Relaxed structures: W3Mo5N8

Hydrostatic pressure was applied to W3Mo5N8. The atoms and the lattice relaxed at each pressure.

W3Mo5N8 (P-6m2), at 2 GPa, relaxed in r2SCAN (VASP):
{"group": "P-6m2", "cell": {"a": 2.841, "c": 22.956}, "sites": [["Mo", "1b", 0, 0, 0.5], ["Mo", "2g", 0, 0, 0.2519], ["Mo", "2g", 0, 0, 0.3759], ["N", "2h", "1/3", "2/3", 0.0596], ["N", "2h", "1/3", "2/3", 0.4404], ["N", "2i", "2/3", "1/3", 0.1906], ["N", "2i", "2/3", "1/3", 0.3114], ["W", "1a", 0, 0, 0], ["W", "2g", 0, 0, 0.127]]}

W3Mo5N8 (P-6m2), at 2 GPa, relaxed in PBEsol (VASP):
{"group": "P-6m2", "cell": {"a": 2.828, "c": 22.748}, "sites": [["Mo", "1b", 0, 0, 0.5], ["Mo", "2g", 0, 0, 0.252], ["Mo", "2g", 0, 0, 0.376], ["N", "2h", "1/3", "2/3", 0.0604], ["N", "2h", "1/3", "2/3", 0.44], ["N", "2i", "2/3", "1/3", 0.1904], ["N", "2i", "2/3", "1/3", 0.3118], ["W", "1a", 0, 0, 0], ["W", "2g", 0, 0, 0.1269]]}

W3Mo5N8 (P-6m2), at 4 GPa, relaxed in r2SCAN (VASP):
{"group": "P-6m2", "cell": {"a": 2.836, "c": 22.923}, "sites": [["Mo", "1b", 0, 0, 0.5], ["Mo", "2g", 0, 0, 0.2519], ["Mo", "2g", 0, 0, 0.3759], ["N", "2h", "1/3", "2/3", 0.0597], ["N", "2h", "1/3", "2/3", 0.4404], ["N", "2i", "2/3", "1/3", 0.1906], ["N", "2i", "2/3", "1/3", 0.3114], ["W", "1a", 0, 0, 0], ["W", "2g", 0, 0, 0.127]]}

W3Mo5N8 (P-6m2), at 4 GPa, relaxed in PBEsol (VASP):
{"group": "P-6m2", "cell": {"a": 2.823, "c": 22.716}, "sites": [["Mo", "1b", 0, 0, 0.5], ["Mo", "2g", 0, 0, 0.252], ["Mo", "2g", 0, 0, 0.376], ["N", "2h", "1/3", "2/3", 0.0605], ["N", "2h", "1/3", "2/3", 0.44], ["N", "2i", "2/3", "1/3", 0.1904], ["N", "2i", "2/3", "1/3", 0.3118], ["W", "1a", 0, 0, 0], ["W", "2g", 0, 0, 0.1269]]}

W3Mo5N8 (P-6m2), at 8 GPa, relaxed in r2SCAN (VASP):
{"group": "P-6m2", "cell": {"a": 2.826, "c": 22.858}, "sites": [["Mo", "1b", 0, 0, 0.5], ["Mo", "2g", 0, 0, 0.2519], ["Mo", "2g", 0, 0, 0.3759], ["N", "2h", "1/3", "2/3", 0.0598], ["N", "2h", "1/3", "2/3", 0.4403], ["N", "2i", "2/3", "1/3", 0.1906], ["N", "2i", "2/3", "1/3", 0.3114], ["W", "1a", 0, 0, 0], ["W", "2g", 0, 0, 0.1269]]}

W3Mo5N8 (P-6m2), at 8 GPa, relaxed in PBEsol (VASP):
{"group": "P-6m2", "cell": {"a": 2.814, "c": 22.655}, "sites": [["Mo", "1b", 0, 0, 0.5], ["Mo", "2g", 0, 0, 0.252], ["Mo", "2g", 0, 0, 0.376], ["N", "2h", "1/3", "2/3", 0.0606], ["N", "2h", "1/3", "2/3", 0.4399], ["N", "2i", "2/3", "1/3", 0.1905], ["N", "2i", "2/3", "1/3", 0.3119], ["W", "1a", 0, 0, 0], ["W", "2g", 0, 0, 0.1269]]}
